Relaxed structures: Sr2Ca

Films of Sr2Ca with (110) faces were cut to different thicknesses. Each has the bulk's composition, and bare surfaces. Indices refer to the conventional cell of the ordered crystal (I4/mmm). On the cubic axes of the simpler crystal in which Ca and Sr aren't told apart, (110) is of the type {100}. The in-plane lattice was held at the bulk's, and all atoms relaxed.

Sr2Ca (I4/mmm), relaxed in r2SCAN:
{"group": "I4/mmm", "cell": {"a": 4.233, "c": 17.417}, "sites": [["Ca", "2a", 0, 0, 0], ["Sr", "4e", 0, 0, 0.3391]]}

Sr2Ca (I4/mmm), relaxed in r2SCAN+D4:
{"group": "I4/mmm", "cell": {"a": 4.217, "c": 17.368}, "sites": [["Ca", "2a", 0, 0, 0], ["Sr", "4e", 0, 0, 0.3391]]}

The (110) surface of Sr2Ca (I4/mmm), 5.8 Å film, relaxed in r2SCAN:
6
Lattice="5.9851 0 0 -2.9926 8.7111 0 0 0 15.9094" pbc="T T F"
Sr 0 2.817 6.466
Sr 2.993 5.894 6.466
Ca 2.993 0 6.695
Ca 0 0 9.214
Sr 2.993 2.817 9.443
Sr 0 5.894 9.443

The (110) surface of Sr2Ca (I4/mmm), 5.8 Å film, relaxed in PBEsol:
6
Lattice="5.8188 0 0 -2.9094 8.4888 0 0 0 15.9094" pbc="T T F"
Sr 0 2.754 6.492
Sr 2.909 5.734 6.492
Ca 2.909 0 6.706
Ca 0 0 9.203
Sr 2.909 2.754 9.417
Sr 0 5.734 9.417

The (110) surface of Sr2Ca (I4/mmm), 5.8 Å film, relaxed in r2SCAN+D4:
6
Lattice="5.9639 0 0 -2.9819 8.684 0 0 0 15.9094" pbc="T T F"
Sr 0 2.809 6.463
Sr 2.982 5.875 6.463
Ca 2.982 0 6.692
Ca 0 0 9.217
Sr 2.982 2.809 9.446
Sr 0 5.875 9.446

The (110) surface of Sr2Ca (I4/mmm), 8.7 Å film, relaxed in r2SCAN:
9
Lattice="5.9851 0 0 -2.9926 8.7111 0 0 0 18.8187" pbc="T T F"
Sr 0 2.761 6.386
Sr 2.993 5.95 6.386
Ca 2.993 0 6.781
Ca 0 0 9.409
Sr 2.993 2.922 9.409
Sr 0 5.789 9.409
Ca 2.993 0 12.038
Sr 0 2.761 12.433
Sr 2.993 5.95 12.433

The (110) surface of Sr2Ca (I4/mmm), 8.7 Å film, relaxed in PBEsol:
9
Lattice="5.8188 0 0 -2.9094 8.4888 0 0 0 18.8187" pbc="T T F"
Sr 0 2.7 6.453
Sr 2.909 5.789 6.453
Ca 2.909 0 6.826
Ca 0 0 9.409
Sr 2.909 2.852 9.409
Sr 0 5.637 9.409
Ca 2.909 0 11.992
Sr 0 2.7 12.365
Sr 2.909 5.789 12.365

The (110) surface of Sr2Ca (I4/mmm), 8.7 Å film, relaxed in r2SCAN+D4:
9
Lattice="5.9639 0 0 -2.9819 8.684 0 0 0 18.8187" pbc="T T F"
Sr 0 2.753 6.38
Sr 2.982 5.931 6.38
Ca 2.982 0 6.775
Ca 0 0 9.409
Sr 2.982 2.912 9.409
Sr 0 5.772 9.409
Ca 2.982 0 12.044
Sr 0 2.753 12.439
Sr 2.982 5.931 12.439

The (110) surface of Sr2Ca (I4/mmm), 11.6 Å film, relaxed in r2SCAN:
12
Lattice="5.9851 0 0 -2.9926 8.7111 0 0 0 21.7281" pbc="T T F"
Sr 0 2.767 6.377
Sr 2.993 5.944 6.377
Ca 2.993 0 6.667
Ca 0 0 9.39
Sr 2.993 2.847 9.37
Sr 0 5.864 9.37
Ca 2.993 0 12.338
Sr 0 2.847 12.358
Sr 2.993 5.864 12.358
Ca 0 0 15.061
Sr 2.993 2.767 15.351
Sr 0 5.944 15.351

The (110) surface of Sr2Ca (I4/mmm), 11.6 Å film, relaxed in PBEsol:
12
Lattice="5.8188 0 0 -2.9094 8.4888 0 0 0 21.7281" pbc="T T F"
Sr 0 2.707 6.474
Sr 2.909 5.782 6.474
Ca 2.909 0 6.747
Ca 0 0 9.424
Sr 2.909 2.783 9.405
Sr 0 5.706 9.405
Ca 2.909 0 12.304
Sr 0 2.783 12.323
Sr 2.909 5.706 12.323
Ca 0 0 14.981
Sr 2.909 2.707 15.254
Sr 0 5.782 15.254

The (110) surface of Sr2Ca (I4/mmm), 11.6 Å film, relaxed in r2SCAN+D4:
12
Lattice="5.9639 0 0 -2.9819 8.684 0 0 0 21.7281" pbc="T T F"
Sr 0 2.759 6.378
Sr 2.982 5.925 6.378
Ca 2.982 0 6.67
Ca 0 0 9.394
Sr 2.982 2.839 9.372
Sr 0 5.845 9.372
Ca 2.982 0 12.334
Sr 0 2.839 12.357
Sr 2.982 5.845 12.357
Ca 0 0 15.058
Sr 2.982 2.759 15.35
Sr 0 5.925 15.35

The (110) surface of Sr2Ca (I4/mmm), 14.5 Å film, relaxed in r2SCAN:
15
Lattice="5.9851 0 0 -2.9926 8.7111 0 0 0 24.6375" pbc="T T F"
Sr 0 2.776 6.334
Sr 2.993 5.935 6.334
Ca 2.993 0 6.616
Ca 0 0 9.328
Sr 2.993 2.848 9.34
Sr 0 5.863 9.34
Ca 2.993 0 12.319
Sr 0 2.793 12.319
Sr 2.993 5.918 12.319
Ca 0 0 15.31
Sr 2.993 2.848 15.297
Sr 0 5.863 15.297
Ca 2.993 0 18.022
Sr 0 2.776 18.303
Sr 2.993 5.935 18.303

The (110) surface of Sr2Ca (I4/mmm), 14.5 Å film, relaxed in PBEsol:
15
Lattice="5.8188 0 0 -2.9094 8.4888 0 0 0 24.6375" pbc="T T F"
Sr 0 2.713 6.473
Sr 2.909 5.776 6.473
Ca 2.909 0 6.744
Ca 0 0 9.404
Sr 2.909 2.784 9.413
Sr 0 5.705 9.413
Ca 2.909 0 12.319
Sr 0 2.729 12.319
Sr 2.909 5.76 12.319
Ca 0 0 15.233
Sr 2.909 2.784 15.225
Sr 0 5.705 15.225
Ca 2.909 0 17.894
Sr 0 2.713 18.165
Sr 2.909 5.776 18.165

The (110) surface of Sr2Ca (I4/mmm), 14.5 Å film, relaxed in r2SCAN+D4:
15
Lattice="5.9639 0 0 -2.9819 8.684 0 0 0 24.6375" pbc="T T F"
Sr 0 2.768 6.34
Sr 2.982 5.916 6.34
Ca 2.982 0 6.625
Ca 0 0 9.336
Sr 2.982 2.84 9.346
Sr 0 5.844 9.346
Ca 2.982 0 12.319
Sr 0 2.785 12.319
Sr 2.982 5.899 12.319
Ca 0 0 15.302
Sr 2.982 2.84 15.291
Sr 0 5.844 15.291
Ca 2.982 0 18.012
Sr 0 2.768 18.298
Sr 2.982 5.916 18.298
